Relaxed structures: Sn2GeSi

One point defect at a time was put into Sn2GeSi: Ge vacancy; O interstitial. The perfect cell has 28 atoms. Its lattice was held, and the atoms relaxed.

A neutral Ge vacancy in Sn2GeSi (R3m), 28-atom cell, relaxed in PBE (VASP):
{"group": "R3", "cell": {"a": 11.404, "c": 21.671}, "sites": [["Ge", "9b", 0.0431, 0.8082, 0.5602], ["Ge", "9b", 0.1425, 0.4292, 0.8956], ["Si", "3a", 0, 0, 0.2583], ["Si", "9b", 0.0489, 0.8037, 0.9253], ["Si", "9b", 0.1438, 0.4341, 0.2617], ["Sn", "3a", 0, 0, 0.3804], ["Sn", "3a", 0, 0, 0.874], ["Sn", "9b", 0.0615, 0.8133, 0.0473], ["Sn", "9b", 0.0686, 0.8149, 0.4353], ["Sn", "9b", 0.1434, 0.4154, 0.7698], ["Sn", "9b", 0.1763, 0.0306, 0.7176]]}

A neutral O interstitial in Sn2GeSi (R3m), 28-atom cell, relaxed in PBE (VASP):
29
Lattice="6.4656 -1.2443 -7.2235 -2.1552 6.2215 -7.2235 4.3104 4.9772 7.2235" pbc="T T T"
O 5.281 5.534 -12.355
Si 3.983 4.79 -11.712
Sn 4.183 4.912 -9.107
Sn 6.439 3.737 -8.011
Sn 4.288 7.435 -7.977
Sn 2.062 3.658 -7.9
Ge 0.379 7.686 -5.477
Ge 6.424 3.68 -5.328
Ge 4.336 7.452 -5.282
Ge 4.135 -0.079 -5.229
Ge 2.101 3.715 -5.227
Ge 8.483 7.347 -5.221
Si 4.27 2.443 -4.652
Si 6.4 6.118 -4.574
Si 2.25 6.224 -4.6
Sn 4.388 2.545 -2.062
Sn 8.597 2.449 -1.98
Sn 6.439 6.172 -1.952
Sn 2.13 6.252 -1.982
Sn -0.057 2.45 -1.912
Sn 4.261 9.926 -1.927
Sn 2.249 1.294 -0.903
Sn 8.569 4.909 -0.697
Sn 4.258 4.981 -0.735
Sn 2.107 8.706 -0.687
Ge 4.28 5.023 1.96
Si 2.178 3.818 2.625
Si 6.349 3.701 2.673
Si 4.24 7.466 2.691
